Relaxed structures: Sb6S4Te5

Sheets with different numbers of layers were taken from layered Sb6S4Te5, stacked as in the bulk. Each sheet stands free in vacuum, and its atoms and in-plane lattice relaxed.

Sb6S4Te5 (Cm), relaxed in rVV10:
{"group": "Cm", "cell": {"a": 20.116, "b": 4.208, "c": 13.56, "beta": 127.57}, "sites": [["S", "2a", 0.0289, 0, 0.7182], ["S", "2a", 0.1658, 0.5, 0.3328], ["S", "2a", 0.307, 0, 0.9583], ["S", "2a", 0.4594, 0.5, 0.2624], ["Sb", "2a", 0.029, 0.5, 0.8535], ["Sb", "2a", 0.1328, 0, 0.4546], ["Sb", "2a", 0.1951, 0, 0.2069], ["Sb", "2a", 0.3018, 0.5, 0.8168], ["Sb", "2a", 0.3679, 0.5, 0.5296], ["Sb", "2a", 0.4684, 0, 0.1438], ["Te", "2a", 0.0006, 0, 0.9971], ["Te", "2a", 0.1123, 0.5, 0.5961], ["Te", "2a", 0.2167, 0.5, 0.0668], ["Te", "2a", 0.3263, 0, 0.6706], ["Te", "2a", 0.3881, 0, 0.3925]]}

A sheet of Sb6S4Te5 (Cm), 1 layer, relaxed in r2SCAN+D3(BJ):
15
Lattice="10.8285 0.0005 0 -0.7785 4.031 0 0 0 20.4986" pbc="T T F"
Te 4.876 0.942 6.579
S 0.576 2.202 6.827
S 7.836 3.604 6.81
Sb 2.263 0.437 8.132
Sb 9.277 1.792 8.127
Sb 5.66 3.184 8.335
Te 3.086 2.687 10.027
Te 0.005 0.001 10.215
S 6.976 1.347 10.226
Sb 7.566 3.552 11.96
Sb 4.553 0.879 12.218
Sb 0.811 2.247 12.152
S 2.398 0.463 13.502
Te 9.173 1.772 13.749
Te 5.295 3.113 13.95

A sheet of Sb6S4Te5 (Cm), 1 layer, relaxed in rVV10:
15
Lattice="11.0428 0.0037 0 -0.7927 4.1047 0 0 0 20.4986" pbc="T T F"
Te 4.957 0.957 6.503
S 0.585 2.242 6.755
S 7.977 3.669 6.771
Sb 2.301 0.444 8.056
Sb 9.458 1.827 8.104
Sb 5.756 3.241 8.297
Te 3.131 2.734 10.014
Te 0.019 0.004 10.23
S 7.107 1.372 10.225
Sb 7.733 3.622 12.006
Sb 4.657 0.899 12.228
Sb 0.843 2.292 12.221
S 2.463 0.476 13.57
Te 9.353 1.806 13.832
Te 5.411 3.174 13.997

A sheet of Sb6S4Te5 (Cm), 2 layers, relaxed in r2SCAN+D3(BJ):
30
Lattice="10.8308 -0.0012 0 -0.7793 4.0352 0 0 0 30.4208" pbc="T T F"
Te 4.907 0.948 6.531
S 0.602 2.209 6.774
S 7.87 3.613 6.757
Sb 2.289 0.442 8.076
Sb 9.304 1.797 8.064
Sb 5.681 3.19 8.29
Te 3.112 2.694 9.971
Te 0.042 0.008 10.156
S 6.99 1.35 10.182
Sb 7.604 3.561 11.903
Sb 0.827 2.252 12.092
Sb 4.59 0.886 12.151
S 2.42 0.467 13.447
Te 9.198 1.776 13.697
Te 5.356 3.127 13.879
Te 2.832 2.64 16.538
S 6.633 1.281 16.798
S 9.424 3.913 16.823
Sb 0.264 2.144 18.113
Sb 7.277 3.498 18.136
Sb 4.414 0.852 18.3
Te 1.871 0.361 20.011
Te 8.833 1.706 20.204
S 4.985 3.055 20.17
Sb 6.346 1.225 21.926
Sb 9.646 3.956 22.136
Sb 2.558 2.587 22.199
S 0.402 2.171 23.478
Te 7.167 3.477 23.715
Te 4.075 0.787 23.933

A sheet of Sb6S4Te5 (Cm), 2 layers, relaxed in rVV10:
30
Lattice="11.0656 0.0018 0 -0.795 4.1168 0 0 0 30.4208" pbc="T T F"
Te 4.971 0.96 6.494
S 0.577 2.247 6.733
S 7.994 3.679 6.76
Sb 2.311 0.446 8.028
Sb 9.48 1.831 8.07
Sb 5.762 3.248 8.296
Te 3.131 2.74 9.987
Te 0.032 0.006 10.205
S 7.094 1.37 10.22
Sb 7.775 3.637 11.984
Sb 4.688 0.905 12.191
Sb 0.834 2.296 12.191
S 2.455 0.474 13.553
Te 9.369 1.809 13.816
Te 5.462 3.19 13.96
Te 2.892 2.694 16.422
S 6.798 1.313 16.713
S 9.658 4 16.717
Sb 0.286 2.19 18.016
Sb 7.457 3.575 18.086
Sb 4.511 0.871 18.223
Te 1.928 0.372 19.962
S 5.116 3.123 20.138
Te 9.063 1.75 20.188
Sb 6.527 1.261 21.932
Sb 2.655 2.648 22.177
Sb 9.896 4.046 22.179
S 0.457 2.223 23.509
Te 7.351 3.555 23.76
Te 4.203 0.812 23.941
